Relaxed structures: La3FeAl3Si2

One point defect at a time was put into La3FeAl3Si2: Al vacancy; La vacancy. The perfect cell has 27 atoms. Its lattice was held, and the atoms relaxed.

La3FeAl3Si2 (P31m), relaxed in r2SCAN+rVV10:
{"group": "P31m", "cell": {"a": 7.114, "c": 4.401}, "sites": [["Al", "3c", 0, 0.2222, 0.5], ["Fe", "1a", 0, 0, 0.9997], ["La", "3c", 0, 0.6005, 0], ["Si", "2b", "1/3", "2/3", 0.5001]]}

A neutral Al vacancy in La3FeAl3Si2 (P31m), 27-atom cell, spin-polarized, relaxed in r2SCAN:
26
Lattice="7.146 0 4.4059 -3.573 6.1886 4.4059 -3.573 -6.1886 4.4059" pbc="T T T"
Al -0.753 -1.476 2.218
Al 1.654 -0.086 2.218
La -2.816 0.14 4.329
La 1.286 2.509 4.329
La -2.1 3.637 4.299
Fe -3.431 5.943 4.298
La -2.202 -3.663 4.436
La 4.273 0.075 4.436
La 1.468 -2.543 4.481
Fe 0.136 -0.235 4.516
Si -3.519 -1.824 6.553
Al -0.868 -1.427 6.631
Al 1.67 0.038 6.631
Al -0.828 1.434 6.608
Si -3.578 2.124 6.612
Si 3.339 2.136 6.553
Si -0.051 4.16 6.612
Si -0.115 -4.097 6.653
Si 3.605 -1.949 6.653
La 1.462 -2.533 8.843
Fe 0.033 -0.057 8.796
La -2.928 0.076 8.851
La 1.398 2.574 8.851
Al -0.91 -1.488 10.972
Al 1.744 0.044 10.972
Al -0.737 1.277 11.074

A neutral Al vacancy in La3FeAl3Si2 (P31m), 27-atom cell, spin-polarized, relaxed in PBEsol:
26
Lattice="7.0258 0 4.3747 -3.5129 6.0846 4.3747 -3.5129 -6.0846 4.3747" pbc="T T T"
Al -0.735 -1.418 2.197
Al 1.595 -0.073 2.197
La -2.663 0.149 4.301
La 1.202 2.381 4.301
La -2.141 3.709 4.254
Fe -3.319 5.749 4.269
La -2.183 -3.669 4.418
Fe 0.208 -0.361 4.442
La 4.269 0.056 4.418
La 1.38 -2.391 4.48
Si -3.467 -1.824 6.489
Si 3.313 2.091 6.489
Si -0.065 -4.051 6.627
Si 3.541 -1.969 6.627
Al -0.841 -1.356 6.619
Al 1.595 0.05 6.619
Si -3.512 2.082 6.557
Si -0.047 4.082 6.557
Al -0.821 1.422 6.681
La 1.402 -2.428 8.776
Fe 0.011 -0.018 8.754
La -2.872 0.061 8.766
La 1.383 2.518 8.766
Al -0.873 -1.427 10.861
Al 1.672 0.043 10.861
Al -0.751 1.301 10.912

A neutral Al vacancy in La3FeAl3Si2 (P31m), 27-atom cell, spin-polarized, relaxed in r2SCAN+rVV10:
26
Lattice="7.1137 0 4.4011 -3.5568 6.1606 4.4011 -3.5568 -6.1606 4.4011" pbc="T T T"
Al -0.752 -1.467 2.215
Al 1.647 -0.083 2.215
La -2.802 0.14 4.324
La 1.28 2.497 4.324
La -2.088 3.617 4.293
Fe -3.418 5.919 4.295
La -2.19 -3.648 4.433
La 4.254 0.073 4.433
La 1.462 -2.531 4.473
Fe 0.135 -0.234 4.509
Si -3.503 -1.821 6.546
Si 3.328 2.123 6.546
Si -0.104 -4.081 6.647
Si 3.586 -1.95 6.647
Al -0.862 -1.423 6.626
Al 1.663 0.035 6.626
Al -0.827 1.433 6.605
Si -3.56 2.114 6.604
Si -0.051 4.14 6.604
La 1.458 -2.526 8.837
Fe 0.032 -0.055 8.788
La -2.919 0.075 8.839
La 1.395 2.565 8.839
Al -0.904 -1.478 10.958
Al 1.732 0.044 10.958
Al -0.745 1.29 11.059

A neutral La vacancy in La3FeAl3Si2 (P31m), 27-atom cell, spin-polarized, relaxed in r2SCAN:
26
Lattice="7.146 0 4.4059 -3.573 6.1886 4.4059 -3.573 -6.1886 4.4059" pbc="T T T"
Al -0.785 -1.444 2.19
Al 1.643 -0.042 2.19
Al -0.832 1.44 2.156
La -2.115 -3.646 4.405
Fe -0.007 0.013 4.382
La 4.216 0.009 4.405
La -2.89 0.103 4.4
La 1.356 2.554 4.4
Fe -3.532 6.117 4.393
La 1.471 -2.548 4.478
Si -0.038 -4.145 6.622
Si -3.606 -2.043 6.574
Si 3.608 -2.04 6.622
Al -0.844 -1.388 6.582
Al 1.624 0.037 6.582
Si -3.529 2.085 6.626
Si 3.572 2.101 6.574
Si -0.041 4.099 6.626
Al -0.847 1.467 6.66
La 1.451 -2.514 8.752
La -2.991 -0.061 8.817
Fe 0.035 -0.06 8.847
La 1.549 2.56 8.817
Al -0.772 1.337 11.014
Al -0.822 -1.488 11.054
Al 1.7 -0.032 11.054

A neutral La vacancy in La3FeAl3Si2 (P31m), 27-atom cell, spin-polarized, relaxed in r2SCAN+rVV10:
26
Lattice="7.1137 0 4.4011 -3.5568 6.1606 4.4011 -3.5568 -6.1606 4.4011" pbc="T T T"
Al -0.781 -1.44 2.186
Al 1.638 -0.043 2.186
Al -0.833 1.443 2.159
La -2.105 -3.63 4.4
Fe -0.008 0.014 4.378
La 4.196 0.008 4.4
La -2.879 0.098 4.397
La 1.355 2.543 4.397
Fe -3.515 6.089 4.386
La 1.465 -2.538 4.475
Si -0.038 -4.127 6.614
Si -3.596 -2.039 6.571
Si 3.593 -2.031 6.614
Al -0.84 -1.387 6.576
Al 1.621 0.034 6.576
Al -0.845 1.464 6.649
Si -3.51 2.079 6.616
Si 3.564 2.095 6.571
Si -0.045 4.079 6.616
La 1.445 -2.503 8.738
La -2.977 -0.061 8.807
Fe 0.035 -0.061 8.837
La 1.542 2.548 8.807
Al -0.819 -1.482 11.042
Al 1.693 -0.032 11.042
Al -0.772 1.338 11
